NaScCuAgCl6 (R3)

This crystal was modelled from NaScAg2Cl6 (R3) by replacing 50% of the Ag by Cu in an ordered pattern.

HSE06: hybrid DFT, gave the structure
r2SCAN: meta-GGA DFT, relaxed for itself
HSEsol+SOC: hybrid DFT, relaxed for itself

Computing times, on virtual CPUs of a shared AMD EPYC server
Method | k-points | One run
HSE06 | 5×5×5 | 2.7 min on 4 CPUs
r2SCAN | 5×5×5 | 80 s on 1 CPU
r2SCAN+rVV10 | 5×5×5 | 55 s on 1 CPU
HSEsol+SOC | 3×3×3 | 3 min on 4 CPUs
One run is the wall time to compute the 10-atom cell from scratch, at fixed geometry with those k-points, plus any analysis of its bands, orbitals and charges, which differs between methods. Semilocal runs correct the energies, forces and stresses of HSEsol+SOC for a coarse k-mesh, and a single run's time leaves them out.

An atom moved by 0.9 Å as the cell relaxed, so its bonds may not be those that it was built with. HSEsol is HSE06's screened hybrid on PBEsol in place of PBE.

The crystal is trigonal (R3). Its primitive cell in JSON:
{"lattice_angstrom": [[3.3485, 1.9332, -6.1514], [0.0, -3.8665, -6.1514], [-3.3485, 1.9332, -6.1514]], "species": ["Na", "Cl", "Cl", "Cl", "Cl", "Cl", "Cl", "Sc", "Cu", "Ag"], "fractional": [[0.0026, 0.0026, 0.0026], [0.1098, 0.7109, 0.43], [0.7109, 0.43, 0.1098], [0.43, 0.1098, 0.7109], [0.2588, 0.5979, 0.8694], [0.5979, 0.8694, 0.2588], [0.8694, 0.2588, 0.5979], [0.5023, 0.5023, 0.5023], [0.7566, 0.7566, 0.7566], [0.2918, 0.2918, 0.2918]]}

Property | Method and value
Band gap (eV) | HSE06 gives 3.73, r2SCAN gives 2.12, HSEsol+SOC gives 3.72
Formation energy (eV/atom) | HSE06 gives −1.566, r2SCAN gives −1.628
Volume per atom (Å³) | HSE06 gives 23.89, r2SCAN gives 23.17, HSEsol+SOC gives 22.70
Bulk modulus (GPa) | HSEsol+SOC gives 32
Harmonic-mean electron mass (m_e) | HSEsol+SOC gives 2.506
Harmonic-mean hole mass (m_e) | HSEsol+SOC gives 3.10

In HSE06 the gap is indirect.

At 0 K, HSE06 finds no imaginary vibration at the zone centre.